Tetragonal AgAuCu2Sn2 from first principles

AgAuCu2Sn2 was derived from AgCuSn (I4/mmm; itself made from CuAuSn by substitution) by making a 2 + 2 superlattice of Ag and Au (001) planes.

The geometry is from r2SCAN (VASP, 500 eV cutoff) under symmetry constraints. Values from PBEsol (VASP) and the machine-learned potential MACE-MPA-0 follow a separate relaxation.

Computing times, on virtual CPUs of a shared Intel Xeon server
Method | k-points | One run
r2SCAN (VASP) | 8×8×3 | not given
r2SCAN (GPAW) | 8×8×3 | 3.2 min on 8 CPUs
PBEsol (VASP) | 8×8×3 | not given
LAK (VASP) | 8×8×3 | not given
MACE-MPA-0 | n/a | under 1 s on 1 CPU
One run is the wall time to compute the 12-atom cell from scratch, at fixed geometry with those k-points, plus any analysis of its bands, orbitals and charges, which differs between methods.

The density of states is a broadened average over interpolated bands, and can be 20% or more from the value at the Fermi level itself.

data_AgAuCu2Sn2
_symmetry_space_group_name_H-M 'P4/mmm'
_symmetry_Int_Tables_number 123
_cell_length_a 4.125
_cell_length_b 4.125
_cell_length_c 12.813
_cell_angle_alpha 90
_cell_angle_beta 90
_cell_angle_gamma 90
loop_
_atom_site_label
_atom_site_fract_x
_atom_site_fract_y
_atom_site_fract_z
Cu1 0 0.5 0
Cu2 0 0.5 0.5
Au1 0.5 0.5 0.3664
Ag1 0 0 0.1307
Sn1 0.5 0.5 0.1493
Sn2 0 0 0.3476

Property | r2SCAN | PBEsol | MACE-MPA-0
Formation energy (eV/atom) | 0.014 | −0.056 | −0.020
Volume per atom (Å³) | 18.16 | 17.73 | 18.85
Bulk modulus (GPa) | n/a | n/a | 72
Density of states within 0.4 eV of E_F (states/eV per atom) | 0.32 | 0.32 | n/a

It has no band gap in r2SCAN.

At 0 K, MACE-MPA-0 finds a vibration that is very soft or unstable.